Relaxed structures from a DFT study of C on Bi's site in Bi2Te3 (R-3m)

They can include metastable forms and reference structures, such as a clean host or a free molecule. Learned potentials proposed many of the starting structures, and made any amorphous part.

A periodic cell (Bi19CTe30, charge +2, net moment 1 μB), relaxed in DD-RSH-CAM:
50
Lattice="-10.9873 3.8061 0 -2.1975 6.3435 -10.4599 -2.1975 -8.8809 -10.4599" pbc="T T T"
Bi -8.814 -0.163 -18.961
Bi -13.177 0.003 -18.876
Te -11 -1.32 -17.179
Te -13.149 2.502 -17.153
Te -6.624 -1.374 -17.132
Te -13.126 -2.51 -14.336
Te -8.715 -2.503 -14.254
Te -4.343 -2.459 -14.31
Te -10.933 1.339 -14.211
Te -6.597 1.313 -14.234
Te -8.808 5.1 -14.247
Te -13.181 5.158 -14.233
Bi -10.988 -3.835 -12.573
Bi -13.105 0.097 -12.641
Bi -6.625 3.782 -12.552
Bi -6.624 -3.712 -12.541
Bi -4.374 0.021 -12.531
Bi -13.197 7.576 -12.486
Bi -8.72 -0.028 -12.426
Bi -11.043 3.802 -12.41
Te -6.554 -1.338 -10.567
Te -8.755 -5.071 -10.492
Te -2.214 -1.268 -10.513
Te -4.424 2.525 -10.456
Te -11 6.357 -10.464
Te -6.582 6.369 -10.453
Te -2.221 -8.81 -10.441
Te -10.969 -1.316 -10.433
Te -8.804 2.508 -10.424
Te -4.372 -4.509 -9.92
Bi -8.749 -2.524 -8.561
Bi -11.033 1.28 -8.546
Bi -2.174 -6.505 -8.418
Bi -8.833 5.042 -8.404
Bi -4.396 5.013 -8.403
Bi -2.244 1.255 -8.321
Bi -6.555 1.261 -8.217
C -4.408 -3.868 -7.93
Te -6.182 -3.743 -6.853
Te -2.665 -3.712 -6.817
Te -8.855 -0.057 -6.713
Te -11.019 3.733 -6.683
Te -2.179 3.788 -6.664
Te -6.645 3.772 -6.63
Te -4.393 0.247 -6.318
Te -4.378 2.466 -4.002
Te -2.186 -1.2 -3.805
Te -8.806 2.546 -3.818
Bi -2.201 1.268 -2.23
Bi -6.625 1.231 -2.125

A periodic cell (Bi19CTe30, charge +1), relaxed in DD-RSH-CAM:
50
Lattice="-10.9873 3.8061 0 -2.1975 6.3435 -10.4599 -2.1975 -8.8809 -10.4599" pbc="T T T"
Bi -8.822 -0.175 -18.937
Bi -13.209 -0.033 -18.867
Te -11.005 -1.325 -17.157
Te -13.155 2.5 -17.16
Te -6.626 -1.367 -17.122
Te -13.135 -2.5 -14.318
Te -4.344 -2.442 -14.296
Te -8.723 -2.488 -14.24
Te -6.597 1.321 -14.224
Te -10.917 1.361 -14.223
Te -13.199 5.179 -14.248
Bi -13.089 0.126 -12.654
Bi -10.994 -3.827 -12.552
Bi -6.631 -3.778 -12.557
Bi -6.619 3.808 -12.568
Bi -4.375 0.031 -12.512
Bi -13.187 7.586 -12.486
Bi -8.695 -0.034 -12.403
Bi -11.006 3.832 -12.435
Te -8.766 -5.067 -10.478
Te -6.562 -1.259 -10.512
Te -13.172 2.564 -10.531
Te -4.417 2.551 -10.459
Te -10.991 6.373 -10.482
Te -2.211 -8.83 -10.43
Te -10.969 -1.305 -10.428
Te -8.828 2.554 -10.445
Te -6.597 6.365 -10.436
Te -4.382 -4.562 -9.959
Bi -8.748 -2.508 -8.557
Bi -11.008 1.288 -8.551
Bi -2.18 -6.515 -8.414
Bi -8.825 5.013 -8.375
Bi -4.411 4.981 -8.365
Bi -6.506 1.164 -8.272
Bi -2.309 1.182 -8.316
C -4.415 -3.91 -7.966
Te -6.17 -3.731 -6.88
Te -2.68 -3.714 -6.862
Te -8.845 -0.049 -6.712
Te -11.047 3.722 -6.671
Te -6.636 3.748 -6.632
Te -2.207 3.769 -6.643
Te -4.401 0.004 -6.542
Te -4.369 2.594 -3.869
Te -6.57 -1.188 -3.815
Te -2.195 -1.161 -3.801
Te -8.786 2.57 -3.807
Bi -2.209 1.302 -2.194
Bi -6.614 1.269 -2.083

A periodic cell (Bi19CTe30, net moment 1 μB), relaxed in DD-RSH-CAM:
50
Lattice="-10.9873 3.8061 0 -2.1975 6.3435 -10.4599 -2.1975 -8.8809 -10.4599" pbc="T T T"
Te -4.392 -2.5 -20.872
Bi -8.687 -0.018 -19.008
Bi -13.165 0 -18.829
Te -6.616 -1.335 -17.161
Te -13.194 2.557 -17.182
Te -10.933 -1.236 -17.123
Te -13.142 -2.491 -14.299
Te -8.768 -2.478 -14.279
Te -4.364 -2.474 -14.321
Te -10.932 1.345 -14.237
Te -6.603 1.302 -14.238
Te -13.192 5.141 -14.245
Te -8.793 5.125 -14.237
Bi -6.576 -3.784 -12.566
Bi -13.157 0.028 -12.646
Bi -6.591 3.824 -12.566
Bi -10.968 -3.783 -12.528
Bi -8.734 -0.033 -12.454
Bi -4.414 0.012 -12.517
Bi -11.056 3.8 -12.473
Bi -13.213 7.629 -12.546
Te -8.781 -5.065 -10.476
Te -4.391 -5.024 -10.534
Te -6.563 -1.297 -10.528
Te -2.22 -1.247 -10.507
Te -4.413 2.517 -10.47
Te -10.985 -1.28 -10.45
Te -8.809 2.53 -10.382
Te -10.987 6.334 -10.403
Te -6.582 6.376 -10.432
Bi -2.272 -6.379 -8.502
Bi -8.744 -2.473 -8.482
Bi -6.651 1.146 -8.464
Bi -2.183 1.168 -8.503
Bi -11.103 1.322 -8.454
Bi -4.386 4.994 -8.36
Bi -8.772 5.09 -8.35
C -4.423 -2.555 -7.165
Te -6.218 -3.616 -6.799
Te -2.642 -3.623 -6.753
Te -4.414 -0.489 -6.728
Te -8.882 -0.029 -6.699
Te -6.595 3.672 -6.67
Te -2.206 3.707 -6.667
Te -11.013 3.77 -6.68
Te -2.186 -1.225 -3.766
Te -8.775 2.583 -3.804
Te -4.35 2.554 -3.825
Bi -6.578 1.284 -2.088
Bi -2.176 1.404 -1.987

A periodic cell (Bi19CTe30, charge -1), relaxed in DD-RSH-CAM:
50
Lattice="-10.9873 3.8061 0 -2.1975 6.3435 -10.4599 -2.1975 -8.8809 -10.4599" pbc="T T T"
Bi -8.677 0.066 -18.973
Bi -13.181 0.004 -18.836
Te -6.61 -1.308 -17.173
Te -13.188 2.559 -17.192
Te -10.943 -1.236 -17.137
Te -13.145 -2.489 -14.296
Te -8.769 -2.473 -14.275
Te -4.357 -2.476 -14.327
Te -6.598 1.317 -14.258
Te -10.897 1.347 -14.24
Te -13.181 5.14 -14.245
Te -8.788 5.119 -14.238
Bi -6.574 -3.786 -12.584
Bi -13.129 0.023 -12.645
Bi -10.974 -3.784 -12.532
Bi -4.402 0.021 -12.546
Bi -6.603 3.832 -12.531
Bi -13.211 7.647 -12.525
Bi -8.711 -0.016 -12.444
Bi -11.039 3.793 -12.439
Te -8.78 -5.067 -10.484
Te -4.38 -5.007 -10.535
Te -10.983 -1.269 -10.471
Te -6.53 -1.307 -10.515
Te -2.243 -1.257 -10.502
Te -4.411 2.51 -10.468
Te -6.584 6.375 -10.452
Te -2.196 -8.847 -10.433
Te -8.816 2.524 -10.392
Te -11.001 6.327 -10.411
Bi -2.275 -6.282 -8.469
Bi -8.688 -2.505 -8.466
Bi -2.243 1.118 -8.465
Bi -6.605 1.094 -8.437
Bi -11.136 1.285 -8.447
Bi -4.391 5.007 -8.381
Bi -8.781 5.08 -8.358
C -4.421 -2.55 -7.583
Te -6.195 -3.615 -6.831
Te -2.685 -3.609 -6.759
Te -4.434 -0.555 -6.711
Te -8.88 -0.049 -6.703
Te -11.03 3.749 -6.679
Te -6.59 3.678 -6.682
Te -2.228 3.705 -6.677
Te -2.197 -1.225 -3.761
Te -8.775 2.584 -3.804
Te -4.361 2.551 -3.815
Bi -6.591 1.268 -2.063
Bi -2.183 1.395 -1.968
